Relaxed structures: PtNiSi

In PtNiSi, every Ni atom was replaced by Co, Pd or Ir. Each began in the structure of PtNiSi, and the atoms and the lattice relaxed within its symmetry.

PtNiSi (P4/nmm), relaxed in optB86b-vdW (VASP):
{"group": "P4/nmm", "origin": 2, "cell": {"a": 3.566, "c": 6.045}, "sites": [["Ni", "2a", 0.25, 0.75, 0], ["Pt", "2c", 0.25, 0.25, 0.6368], ["Si", "2c", 0.25, 0.25, 0.2442]]}

PtNiSi (P4/nmm), relaxed in r2SCAN-L (VASP):
{"group": "P4/nmm", "origin": 2, "cell": {"a": 3.58, "c": 6.031}, "sites": [["Ni", "2a", 0.25, 0.75, 0], ["Pt", "2c", 0.25, 0.25, 0.6364], ["Si", "2c", 0.25, 0.25, 0.243]]}

PtNiSi (P4/nmm), relaxed in HISS+SOC (our DFT code):
{"group": "P4/nmm", "origin": 2, "cell": {"a": 3.522, "c": 5.957}, "sites": [["Ni", "2a", 0.25, 0.75, 0], ["Pt", "2c", 0.25, 0.25, 0.635], ["Si", "2c", 0.25, 0.25, 0.2416]]}

PtCoSi (P4/nmm), relaxed in optB86b-vdW (VASP):
{"group": "P4/nmm", "origin": 2, "cell": {"a": 3.582, "c": 5.947}, "sites": [["Co", "2a", 0.25, 0.75, 0], ["Pt", "2c", 0.25, 0.25, 0.6353], ["Si", "2c", 0.25, 0.25, 0.235]]}

PtCoSi (P4/nmm), relaxed in r2SCAN+rVV10 (our DFT code):
{"group": "P4/nmm", "origin": 2, "cell": {"a": 3.562, "c": 5.892}, "sites": [["Co", "2a", 0.25, 0.75, 0], ["Pt", "2c", 0.25, 0.25, 0.6356], ["Si", "2c", 0.25, 0.25, 0.2345]]}

PtCoSi (P4/nmm), relaxed in r2SCAN-L (VASP):
{"group": "P4/nmm", "origin": 2, "cell": {"a": 3.6, "c": 5.924}, "sites": [["Co", "2a", 0.25, 0.75, 0], ["Pt", "2c", 0.25, 0.25, 0.6348], ["Si", "2c", 0.25, 0.25, 0.2332]]}

PtCoSi (P4/nmm), relaxed in HSE06 (our DFT code):
{"group": "P4/nmm", "origin": 2, "cell": {"a": 3.548, "c": 5.907}, "sites": [["Co", "2a", 0.25, 0.75, 0], ["Pt", "2c", 0.25, 0.25, 0.6321], ["Si", "2c", 0.25, 0.25, 0.2308]]}

PtCoSi (P4/nmm), relaxed in HISS+SOC (our DFT code):
{"group": "P4/nmm", "origin": 2, "cell": {"a": 3.532, "c": 5.86}, "sites": [["Co", "2a", 0.25, 0.75, 0], ["Pt", "2c", 0.25, 0.25, 0.6322], ["Si", "2c", 0.25, 0.25, 0.2294]]}

PtPdSi (P4/nmm), relaxed in r2SCAN (our DFT code):
{"group": "P4/nmm", "origin": 2, "cell": {"a": 3.74, "c": 6.24}, "sites": [["Pd", "2a", 0.25, 0.75, 0], ["Pt", "2c", 0.25, 0.25, 0.6248], ["Si", "2c", 0.25, 0.25, 0.2571]]}

PtPdSi (P4/nmm), relaxed in PBEsol (our DFT code):
{"group": "P4/nmm", "origin": 2, "cell": {"a": 3.716, "c": 6.231}, "sites": [["Pd", "2a", 0.25, 0.75, 0], ["Pt", "2c", 0.25, 0.25, 0.6261], ["Si", "2c", 0.25, 0.25, 0.2575]]}

PtPdSi (P4/nmm), relaxed in optB86b-vdW (VASP):
{"group": "P4/nmm", "origin": 2, "cell": {"a": 3.745, "c": 6.274}, "sites": [["Pd", "2a", 0.25, 0.75, 0], ["Pt", "2c", 0.25, 0.25, 0.6263], ["Si", "2c", 0.25, 0.25, 0.2578]]}

PtPdSi (P4/nmm), relaxed in r2SCAN+rVV10 (our DFT code):
{"group": "P4/nmm", "origin": 2, "cell": {"a": 3.724, "c": 6.231}, "sites": [["Pd", "2a", 0.25, 0.75, 0], ["Pt", "2c", 0.25, 0.25, 0.6254], ["Si", "2c", 0.25, 0.25, 0.2575]]}

PtPdSi (P4/nmm), relaxed in r2SCAN-L (VASP):
{"group": "P4/nmm", "origin": 2, "cell": {"a": 3.769, "c": 6.273}, "sites": [["Pd", "2a", 0.25, 0.75, 0], ["Pt", "2c", 0.25, 0.25, 0.6252], ["Si", "2c", 0.25, 0.25, 0.2571]]}

PtPdSi (P4/nmm), relaxed in HSE06 (our DFT code):
{"group": "P4/nmm", "origin": 2, "cell": {"a": 3.728, "c": 6.225}, "sites": [["Pd", "2a", 0.25, 0.75, 0], ["Pt", "2c", 0.25, 0.25, 0.6231], ["Si", "2c", 0.25, 0.25, 0.2555]]}

PtPdSi (P4/nmm), relaxed in HISS+SOC (our DFT code):
{"group": "P4/nmm", "origin": 2, "cell": {"a": 3.714, "c": 6.205}, "sites": [["Pd", "2a", 0.25, 0.75, 0], ["Pt", "2c", 0.25, 0.25, 0.6228], ["Si", "2c", 0.25, 0.25, 0.2558]]}

PtIrSi (P4/nmm), unstable to distortion according to a learned potential, relaxed in optB86b-vdW (VASP):
{"group": "P4/nmm", "origin": 2, "cell": {"a": 3.854, "c": 6.068}, "sites": [["Ir", "2a", 0.25, 0.75, 0], ["Pt", "2c", 0.25, 0.25, 0.6144], ["Si", "2c", 0.25, 0.25, 0.2374]]}

PtIrSi (P4/nmm), unstable to distortion according to a learned potential, relaxed in r2SCAN+rVV10 (our DFT code):
{"group": "P4/nmm", "origin": 2, "cell": {"a": 3.838, "c": 6.01}, "sites": [["Ir", "2a", 0.25, 0.75, 0], ["Pt", "2c", 0.25, 0.25, 0.6127], ["Si", "2c", 0.25, 0.25, 0.2352]]}

PtIrSi (P4/nmm), unstable to distortion according to a learned potential, relaxed in r2SCAN-L (VASP):
{"group": "P4/nmm", "origin": 2, "cell": {"a": 3.905, "c": 6.026}, "sites": [["Ir", "2a", 0.25, 0.75, 0], ["Pt", "2c", 0.25, 0.25, 0.6068], ["Si", "2c", 0.25, 0.25, 0.2291]]}

PtIrSi (P4/nmm), unstable to distortion according to a learned potential, relaxed in HSE06 (our DFT code):
{"group": "P4/nmm", "origin": 2, "cell": {"a": 3.852, "c": 5.983}, "sites": [["Ir", "2a", 0.25, 0.75, 0], ["Pt", "2c", 0.25, 0.25, 0.6096], ["Si", "2c", 0.25, 0.25, 0.2311]]}

PtIrSi (P4/nmm), unstable to distortion according to a learned potential, relaxed in HISS+SOC (our DFT code):
{"group": "P4/nmm", "origin": 2, "cell": {"a": 3.827, "c": 5.975}, "sites": [["Ir", "2a", 0.25, 0.75, 0], ["Pt", "2c", 0.25, 0.25, 0.6114], ["Si", "2c", 0.25, 0.25, 0.2332]]}

PtIrSi (P4/nmm), held on the lattice of PtNiSi, relaxed in r2SCAN (our DFT code):
{"group": "P4/nmm", "origin": 2, "cell": {"a": 3.554, "c": 6.004}, "sites": [["Ir", "2a", 0.25, 0.75, 0], ["Pt", "2c", 0.25, 0.25, 0.6196], ["Si", "2c", 0.25, 0.25, 0.251]]}

PtIrSi (P4/nmm), held on the lattice of PtNiSi, relaxed in PBEsol (our DFT code):
{"group": "P4/nmm", "origin": 2, "cell": {"a": 3.539, "c": 6.003}, "sites": [["Ir", "2a", 0.25, 0.75, 0], ["Pt", "2c", 0.25, 0.25, 0.6214], ["Si", "2c", 0.25, 0.25, 0.2527]]}

PtIrSi (P4/nmm), held on the lattice of PtNiSi, relaxed in optB86b-vdW (VASP):
{"group": "P4/nmm", "origin": 2, "cell": {"a": 3.565, "c": 6.045}, "sites": [["Ir", "2a", 0.25, 0.75, 0], ["Pt", "2c", 0.25, 0.25, 0.6206], ["Si", "2c", 0.25, 0.25, 0.2525]]}

PtIrSi (P4/nmm), held on the lattice of PtNiSi, relaxed in r2SCAN+rVV10 (our DFT code):
{"group": "P4/nmm", "origin": 2, "cell": {"a": 3.542, "c": 5.993}, "sites": [["Ir", "2a", 0.25, 0.75, 0], ["Pt", "2c", 0.25, 0.25, 0.6203], ["Si", "2c", 0.25, 0.25, 0.2517]]}

PtIrSi (P4/nmm), held on the lattice of PtNiSi, relaxed in r2SCAN-L (VASP):
{"group": "P4/nmm", "origin": 2, "cell": {"a": 3.58, "c": 6.032}, "sites": [["Ir", "2a", 0.25, 0.75, 0], ["Pt", "2c", 0.25, 0.25, 0.6192], ["Si", "2c", 0.25, 0.25, 0.2506]]}

PtIrSi (P4/nmm), held on the lattice of PtNiSi, relaxed in HSE06 (our DFT code):
{"group": "P4/nmm", "origin": 2, "cell": {"a": 3.54, "c": 5.993}, "sites": [["Ir", "2a", 0.25, 0.75, 0], ["Pt", "2c", 0.25, 0.25, 0.6182], ["Si", "2c", 0.25, 0.25, 0.2491]]}

PtIrSi (P4/nmm), held on the lattice of PtNiSi, relaxed in HISS+SOC (our DFT code):
{"group": "P4/nmm", "origin": 2, "cell": {"a": 3.522, "c": 5.957}, "sites": [["Ir", "2a", 0.25, 0.75, 0], ["Pt", "2c", 0.25, 0.25, 0.619], ["Si", "2c", 0.25, 0.25, 0.2498]]}
